Ag4ScGaB2S8 (C2)

Ag4ScGaB2S8 was modelled from Ag2GaBS4 (I-4) by replacing 50% of the Ga by Al in an ordered pattern, then replacing Al by Sc.

How was it computed?
Structure relaxed by HSE06 in the program VASP. Relaxed separately: r2SCAN (VASP) and the machine-learned potential MACE-MPA-0.

Computing times, on virtual CPUs of a shared Intel Xeon server
Method | k-points | One run
HSE06 (VASP) | 3×3×2 | 12 min on 16 CPUs
r2SCAN (VASP) | 5×5×4 | 3.1 min on 6 CPUs
SCAN+rVV10 (VASP) | 5×5×4 | 6.4 min on 4 CPUs
HSE03 (VASP) | 3×3×2 | 7.4 min on 16 CPUs
MACE-MPA-0 | n/a | under 1 s on 1 CPU
One run is the wall time to compute the 16-atom cell from scratch, at fixed geometry with those k-points, plus any analysis of its bands, orbitals and charges, which differs between methods. Semilocal runs correct the energies, forces and stresses of HSE06 (VASP) for a coarse k-mesh, and a single run's time leaves them out.

The formation energy's elemental references include the S8 molecule. The HSE06 k-mesh is coarse, which can put its gap about 0.05 eV off.

What does the calculation predict?
Property | HSE06 | r2SCAN | MACE-MPA-0
Band gap (eV) | 2.77 | 2.00 | n/a
Formation energy (eV/atom) | −0.629 | −0.647 | −0.516
Volume per atom (Å³) | 19.49 | 19.39 | 19.87
Bulk modulus (GPa) | n/a | n/a | 66

In HSE06 the gap is indirect; the conduction edge is mainly S s and Ag s.

What is known of its stability?
At 0 K, MACE-MPA-0 finds no imaginary vibration in a supercell of 64 atoms.

Where are the atoms?
The crystal is monoclinic (C2). Its primitive cell in extended XYZ format, in Å:
16
Lattice="-2.798 2.7828 -4.9946 2.798 -2.7828 -4.9946 -5.6081 -5.5776 0" pbc="T T T"
B -5.479 -2.753 -7.489
B -0.129 -2.824 -7.489
S -3.891 -6.579 -3.575
S -4.091 -1.092 -3.626
S -3.793 -4.355 -1.389
S -1.129 -1.631 -6.392
S -1.517 -4.485 -3.626
S -1.717 1.001 -3.575
S -4.479 -3.947 -6.392
S -1.815 -1.223 -1.389
Sc 0 0 -4.982
Ga -2.804 -2.789 -0.001
Ag 0 0 -0.053
Ag -2.804 -2.789 -4.944
Ag -5.676 -2.886 -2.507
Ag 0.068 -2.691 -2.507